Relaxed structures: ScInN2

In ScInN2, every In atom was replaced by Al or Y. Each began in the structure of ScInN2, and the atoms and the lattice relaxed within its symmetry.

ScInN2 (R3m), relaxed in PBE (GPAW):
{"group": "R3m", "cell": {"a": 3.518, "c": 17.044}, "sites": [["In", "3a", 0, 0, 0.9993], ["N", "3a", 0, 0, 0.3785], ["N", "3a", 0, 0, 0.8708], ["Sc", "3a", 0, 0, 0.5013]]}

ScYN2 (R3m), relaxed in PBE (GPAW):
{"group": "R3m", "cell": {"a": 3.592, "c": 17.605}, "sites": [["N", "3a", 0, 0, 0.1301], ["N", "3a", 0, 0, 0.6197], ["Sc", "3a", 0, 0, 0.5008], ["Y", "3a", 0, 0, 0.9994]]}

ScYN2 (R3m), held on the lattice of ScInN2, relaxed in PBEsol (VASP):
{"group": "R3m", "cell": {"a": 3.489, "c": 16.883}, "sites": [["N", "3a", 0, 0, 0.1308], ["N", "3a", 0, 0, 0.6198], ["Sc", "3a", 0, 0, 0.4999], ["Y", "3a", 0, 0, 0.9995]]}

ScYN2 (R3m), held on the lattice of ScInN2, relaxed in PBE (GPAW):
{"group": "R3m", "cell": {"a": 3.518, "c": 17.045}, "sites": [["N", "3a", 0, 0, 0.1307], ["N", "3a", 0, 0, 0.6198], ["Sc", "3a", 0, 0, 0.5001], ["Y", "3a", 0, 0, 0.9994]]}
